Relaxed structures: CdBe2S3

In CdBe2S3, a fraction x of the S atoms was replaced by Se. Every composition used one cell of 12 atoms with 6 of these sites, and the atoms and the lattice relaxed.

CdBe2S3 (Cc), relaxed in PBEsol (VASP):
{"group": "Cc", "cell": {"a": 6.291, "b": 11.022, "c": 6.214, "beta": 107.99}, "sites": [["Be", "4a", 0.0047, 0.2592, 0.5095], ["Be", "4a", 0.4983, 0.084, 0.5073], ["Cd", "4a", 0.4968, 0.4125, 0.4955], ["S", "4a", 0.0817, 0.4209, 0.3667], ["S", "4a", 0.1479, 0.2748, 0.8717], ["S", "4a", 0.1543, 0.109, 0.413]]}

CdBe2SeS2 (Cc), relaxed in PBEsol (VASP):
{"group": "Cc", "cell": {"a": 6.432, "b": 11.22, "c": 6.28, "beta": 107.93}, "sites": [["Be", "4a", 0.0104, 0.4172, 0.0114], ["Be", "4a", 0.4998, 0.2347, 0.0135], ["Cd", "4a", 0.4884, 0.4069, 0.4846], ["S", "4a", 0.0824, 0.4216, 0.3683], ["S", "4a", 0.1493, 0.2767, 0.8731], ["Se", "4a", 0.1534, 0.1089, 0.4127]]}

CdBe2SeS2 (Cc), relaxed in r2SCAN (VASP):
{"group": "Cc", "cell": {"a": 6.487, "b": 11.313, "c": 6.321, "beta": 107.89}, "sites": [["Be", "4a", 0.0015, 0.2652, 0.5135], ["Be", "4a", 0.0089, 0.4169, 0.011], ["Cd", "4a", 0.4885, 0.4072, 0.484], ["S", "4a", 0.0826, 0.4216, 0.369], ["S", "4a", 0.1491, 0.2766, 0.8739], ["Se", "4a", 0.1531, 0.1089, 0.4121]]}

CdBe2Se2S (Cc), relaxed in PBEsol (VASP):
{"group": "Cc", "cell": {"a": 6.561, "b": 11.378, "c": 6.409, "beta": 107.99}, "sites": [["Be", "4a", 0.0046, 0.4232, 0.0165], ["Be", "4a", 0.0075, 0.2657, 0.5044], ["Cd", "4a", 0.485, 0.4123, 0.4898], ["S", "4a", 0.0833, 0.4225, 0.3679], ["Se", "4a", 0.1488, 0.2754, 0.8739], ["Se", "4a", 0.1545, 0.1077, 0.4111]]}

CdBe2Se2S (Cc), relaxed in r2SCAN (VASP):
{"group": "Cc", "cell": {"a": 6.616, "b": 11.463, "c": 6.453, "beta": 107.95}, "sites": [["Be", "4a", 0.0033, 0.4229, 0.0159], ["Be", "4a", 0.0085, 0.2654, 0.5047], ["Cd", "4a", 0.4852, 0.4122, 0.4894], ["S", "4a", 0.0834, 0.4224, 0.3684], ["Se", "4a", 0.149, 0.2753, 0.8745], ["Se", "4a", 0.1543, 0.1076, 0.4107]]}

Cd2Be4Se5S (P1), relaxed in PBEsol (VASP):
12
Lattice="3.2964 -5.7457 0.0102 3.3028 5.7494 0.0072 -2.0307 -0.0027 6.1656" pbc="T T T"
Cd 3.375 -4.745 0.053
Se 5.41 -1.23 0.562
Se 2.071 -2.604 0.791
S 2.479 0.917 0.825
Be 2.273 -2.772 3.037
Be 2.311 0.963 2.959
Cd 2.298 4.736 3.126
Se 4.387 1.234 3.647
Se 1.456 -0.89 3.907
Se 1.054 2.584 3.873
Be 1.232 2.697 6.145
Be 1.264 -0.883 6.16

Cd2Be4Se5S (P1), relaxed in r2SCAN (VASP):
12
Lattice="3.3216 -5.7897 0.0118 3.3298 5.7943 0.0101 -2.0426 -0.0023 6.2062" pbc="T T T"
Cd 3.4 -4.781 0.057
Se 5.454 -1.238 0.574
Se 2.089 -2.625 0.794
S 2.501 0.925 0.83
Be 2.337 0.973 2.985
Be 2.285 -2.794 3.058
Cd 2.317 4.773 3.153
Se 4.425 1.245 3.676
Se 1.468 -0.897 3.93
Se 1.064 2.607 3.897
Be 1.287 -0.892 6.203
Be 1.24 2.721 6.188
